Computed properties of Hf2Ni2GeSi (Pmn21)

This crystal was derived from Ti2Ni2GeSi (Pmn21; itself made from TiNiSi by substitution) by replacing Ti by Hf.

Method
We optimised the atoms and lattice with plane-wave LDA in VASP, keeping the symmetry. We then ran r2SCAN (VASP) on the result. For comparison we relaxed it with the machine-learned potential MACE-MPA-0.

Computing times, on virtual CPUs of a shared server
Method | k-points | One run
LDA (VASP) | 8×5×4 | 5.1 min on 2 CPUs
r2SCAN (VASP) | 8×5×4 | 4.4 min on 8 CPUs
MACE-MPA-0 | n/a | under 1 s on 1 CPU
One run is the wall time to compute the 12-atom cell from scratch, at fixed geometry with those k-points, plus any analysis of its bands, orbitals and charges, which differs between methods.

The density of states is a broadened average over interpolated bands, and can be 20% or more from the value at the Fermi level itself. The properties listed below are for a state with no moment on Ni. A review of the runs doubts the density of states, as the average over energy may be far from the value at the Fermi level itself, and can even change the other way.

Properties
Property | Method and value
Formation energy (eV/atom) | LDA gives −0.901, MACE-MPA-0 gives −0.819
Volume per atom (Å³) | LDA gives 14.22, MACE-MPA-0 gives 15.15
Bulk modulus (GPa) | MACE-MPA-0 gives 160
Density of states within 0.4 eV of E_F (states/eV per atom) | LDA gives 0.39, r2SCAN gives 0.33

It has no band gap in LDA, and the states at the Fermi level are mainly Ni d and Hf d.

Stability
At 0 K, MACE-MPA-0 finds no imaginary vibration in a supercell of 48 atoms.

Structure
{"space_group": "Pmn21 (No. 31)", "abc_angstrom": [3.761, 6.363, 7.131], "angles": [90, 90, 90], "sites": [["Si", "2a", 0, 0.5197, 0.6146], ["Hf", "2a", 0, 0.7646, 0.188], ["Hf", "2a", 0, 0.271, 0.3124], ["Ni", "2a", 0, 0.8816, 0.5622], ["Ni", "2a", 0, 0.3974, 0.9383], ["Ge", "2a", 0, 0.0175, 0.8844]]}